Computed properties of CoPtSn8 (C222)

CoPtSn8 was derived from PtSn4 (Ccce) by replacing 50% of the Pt by Co in an ordered pattern.

VASP relaxed the cell in r2SCAN, with PBE PAW potentials (Co, Sn_d, Pt), a 450 eV cutoff, Gaussian smearing of 0.1 eV. That geometry also served for LAK (VASP). A copy was also relaxed with PBEsol (GPAW) and the machine-learned potential MACE-MPA-0.

Computing times, on virtual CPUs of a shared Intel Xeon server
Method | k-points | One run
r2SCAN (VASP) | 5×5×5 | not given
r2SCAN (GPAW) | 5×5×5 | 17 min on 8 CPUs
PBEsol (GPAW) | 5×5×5 | 2.9 min on 4 CPUs
LAK (VASP) | 5×5×5 | not given
MACE-MPA-0 | n/a | under 1 s on 1 CPU
PBEsol+DMFT (w2dynamics) | 6×6×6 | not given
One run is the wall time to compute the 10-atom cell from scratch, at fixed geometry with those k-points, plus any analysis of its bands, orbitals and charges, which differs between methods. DMFT's k-points and times are for primitive cells, which can have fewer atoms, and one run covers its bands and all the iterations of its loop.

The properties listed below are for a state with no moment on Co. The density of states is a broadened average over interpolated bands, and can be 20% or more from the value at the Fermi level itself.

Property | Method and value
Formation energy (eV/atom) | r2SCAN gives −0.068, PBEsol gives −0.221, MACE-MPA-0 gives −0.175
Volume per atom (Å³) | r2SCAN gives 22.95, PBEsol gives 22.38, MACE-MPA-0 gives 23.49
Bulk modulus (GPa) | MACE-MPA-0 gives 63
Density of states within 0.4 eV of E_F (states/eV per atom) | r2SCAN gives 0.40, PBEsol gives 0.43, LAK gives 0.36

It has no band gap in r2SCAN, and the states at the Fermi level are mainly Sn p and Co d. Dynamical mean-field theory (PBEsol+DMFT in w2dynamics; U = 7.3 eV and J = 0.88 eV on Co d) describes the paramagnet at 600 K. Such results depend on U and J. The paramagnet is a Fermi liquid. It has a mass enhancement of 1.1 and no large unscreened d moment.

At 0 K, MACE-MPA-0 finds no imaginary vibration in a supercell of 80 atoms.

The crystal is orthorhombic (C222). Its primitive cell in POSCAR format:
CoPtSn8
1.0
3.1752 -5.7259 0
3.1752 5.7259 0
0 0 6.3108
Sn Co Pt
8 1 1
Direct
0.2925 0.0394 0.8204
0.193 0.4404 0.6642
0.7075 0.9606 0.8204
0.807 0.5596 0.6642
0.0394 0.2925 0.1796
0.4404 0.193 0.3358
0.9606 0.7075 0.1796
0.5596 0.807 0.3358
0 0 0.5
0.5 0.5 0